Relaxed structures: Si4CGe3

The amount of In in Si4CGe3 was varied, by putting it in place of one Si atom (next to 4 Ge) in cells of 32 and 8 atoms. In each cell the atoms and the lattice relaxed.

Si4CGe3 (R3m), relaxed in PBEsol (VASP):
{"group": "R3m", "cell": {"a": 3.743, "c": 36.834}, "sites": [["C", "3a", 0, 0, 0.5656], ["Ge", "3a", 0, 0, 0.0613], ["Ge", "3a", 0, 0, 0.1275], ["Ge", "3a", 0, 0, 0.883], ["Si", "3a", 0, 0, 0.3071], ["Si", "3a", 0, 0, 0.3706], ["Si", "3a", 0, 0, 0.6171], ["Si", "3a", 0, 0, 0.8178]]}

In substituting for Si (next to 4 Ge) in Si4CGe3 (R3m), 6.25% In, relaxed in r2SCAN (VASP):
{"group": "R3m", "cell": {"a": 7.522, "c": 37.357}, "sites": [["C", "3a", 0, 0, 0.5668], ["C", "9b", 0.1677, 0.3354, 0.9008], ["Ge", "3a", 0, 0, 0.0613], ["Ge", "3a", 0, 0, 0.1273], ["Ge", "3a", 0, 0, 0.8857], ["Ge", "9b", 0.0002, 0.5001, 0.8835], ["Ge", "9b", 0.004, 0.502, 0.0597], ["Ge", "9b", 0.0188, 0.5094, 0.1243], ["In", "3a", 0, 0, 0.8187], ["Si", "3a", 0, 0, 0.3071], ["Si", "3a", 0, 0, 0.3687], ["Si", "3a", 0, 0, 0.6179], ["Si", "9b", 0.1668, 0.3337, 0.6408], ["Si", "9b", 0.167, 0.3341, 0.1511], ["Si", "9b", 0.1672, 0.3345, 0.7039], ["Si", "9b", 0.1675, 0.335, 0.9515]]}

In substituting for Si (next to 4 Ge) in Si4CGe3 (R3m), 6.25% In, relaxed in PBEsol (VASP):
{"group": "R3m", "cell": {"a": 7.497, "c": 37.392}, "sites": [["C", "3a", 0, 0, 0.4335], ["C", "9b", 0.0024, 0.5012, 0.4328], ["Ge", "3a", 0, 0, 0.1139], ["Ge", "3a", 0, 0, 0.8726], ["Ge", "3a", 0, 0, 0.9385], ["Ge", "9b", 0.1668, 0.3337, 0.4495], ["Ge", "9b", 0.1686, 0.3372, 0.2736], ["Ge", "9b", 0.1762, 0.3524, 0.2092], ["In", "3a", 0, 0, 0.1808], ["Si", "3a", 0, 0, 0.3824], ["Si", "3a", 0, 0, 0.6315], ["Si", "3a", 0, 0, 0.693], ["Si", "9b", 0.0004, 0.5002, 0.6926], ["Si", "9b", 0.0005, 0.5003, 0.1817], ["Si", "9b", 0.0015, 0.5007, 0.6297], ["Si", "9b", 0.0016, 0.5008, 0.3822]]}

In substituting for Si (next to 4 Ge) in Si4CGe3 (R3m), 6.25% In, relaxed in LDA (CP2K):
{"group": "R3m", "cell": {"a": 7.416, "c": 36.98}, "sites": [["C", "3a", 0, 0, 0.5666], ["C", "9b", 0.1679, 0.3359, 0.9006], ["Ge", "3a", 0, 0, 0.0615], ["Ge", "3a", 0, 0, 0.1273], ["Ge", "3a", 0, 0, 0.886], ["Ge", "9b", 0.0003, 0.5001, 0.8834], ["Ge", "9b", 0.0038, 0.5019, 0.0599], ["Ge", "9b", 0.0179, 0.5089, 0.1242], ["In", "3a", 0, 0, 0.8192], ["Si", "3a", 0, 0, 0.3072], ["Si", "3a", 0, 0, 0.3688], ["Si", "3a", 0, 0, 0.6176], ["Si", "9b", 0.1669, 0.3337, 0.6408], ["Si", "9b", 0.1671, 0.3341, 0.1513], ["Si", "9b", 0.1673, 0.3346, 0.7039], ["Si", "9b", 0.1676, 0.3352, 0.9512]]}

In substituting for Si (next to 4 Ge) in Si4CGe3 (R3m), 25% In, relaxed in r2SCAN (VASP):
8
Lattice="-3.7487 0 0 1.8743 -3.2465 0 1.8743 1.0822 13.1388" pbc="T T T"
Si 0 -2.164 1.012
Si -1.874 -1.082 1.861
C -1.874 -1.082 3.757
Ge 0 0 4.372
In 0 0 7.021
Ge 0 -2.164 8.512
Ge 0 -2.164 10.927
Si 1.874 -1.082 11.808

In substituting for Si (next to 4 Ge) in Si4CGe3 (R3m), 25% In, relaxed in PBEsol (VASP):
8
Lattice="-3.7266 0 0 1.8633 -3.2273 0 1.8633 1.0758 13.171" pbc="T T T"
Si 0 -2.152 1.018
Si -1.863 -1.076 1.88
C -1.863 -1.076 3.779
Ge 0 0 4.368
In 0 0 7.013
Ge 0 -2.152 8.534
Ge 0 -2.152 10.951
Si 1.863 -1.076 11.849

In substituting for Si (next to 4 Ge) in Si4CGe3 (R3m), 25% In, relaxed in LDA (CP2K):
8
Lattice="-3.6873 0 0 1.8437 -3.1933 0 1.8437 1.0644 13.0157" pbc="T T T"
Si 0 -2.129 1.003
Si -1.844 -1.064 1.856
C -1.844 -1.064 3.731
Ge 0 0 4.334
In 0 0 6.942
Ge 0 -2.129 8.43
Ge 0 -2.129 10.816
Si 1.844 -1.064 11.697
